Orthorhombic MgHg3ZnTe5 from first principles

The starting structure is that of MgHg4Te5 (I-4m2), with 1/4 of the Hg replaced by Zn in one ordered arrangement.

Method
We optimised the atoms and lattice with plane-wave PBEsol in VASP, keeping the symmetry. We then ran the hybrid HSE06 (VASP) on the result. For comparison we relaxed it with the machine-learned potential PET-OMat-S.

Computing times, on virtual CPUs of a shared server
Method | k-points | One run
PBEsol (VASP) | 5×5×5 | 3.6 min on 1 CPU
r2SCAN (VASP) | 5×5×5 | 17 min on 2 CPUs
HSE06 (VASP) | 3×3×3 | 7.1 min on 6 CPUs
PET-OMat-S | n/a | under 1 s on 1 CPU
One run is the wall time to compute the 10-atom cell from scratch, at fixed geometry with those k-points, plus any analysis of its bands, orbitals and charges, which differs between methods.

Spin-orbit coupling is left out of the properties listed below, though the crystal holds Hg and Te.

Structure
{"space_group": "Imm2 (No. 44)", "abc_angstrom": [4.543, 4.544, 31.918], "angles": [90, 90, 90], "sites": [["Mg", "2a", 0, 0, 0.4984], ["Zn", "2a", 0, 0, 0.3003], ["Te", "2b", 0, 0.5, 0.2565], ["Te", "2b", 0.5, 0, 0.1526], ["Te", "2b", 0, 0.5, 0.0485], ["Te", "2b", 0, 0.5, 0.4483], ["Te", "2b", 0.5, 0, 0.3441], ["Hg", "2a", 0, 0, 0.8961], ["Hg", "2a", 0, 0, 0.7044], ["Hg", "2a", 0, 0, 0.1008]]}

Stability
At 0 K, PBEsol finds no imaginary vibration at the zone centre.

Properties
Band gap (eV): PBEsol gives 0.06, HSE06 gives 0.87
Formation energy (eV/atom): PBEsol gives −0.314, PET-OMat-S gives −0.355
Volume per atom (Å³): PBEsol gives 32.95, PET-OMat-S gives 34.85
Bulk modulus (GPa): PBEsol gives 42, PET-OMat-S gives 35
Shear modulus (GPa): PBEsol gives 14, PET-OMat-S gives 14
Debye temperature from elasticity (K): PBEsol gives 153, PET-OMat-S gives 154

The PBEsol gap is so narrow that the bands may be crossed or inverted.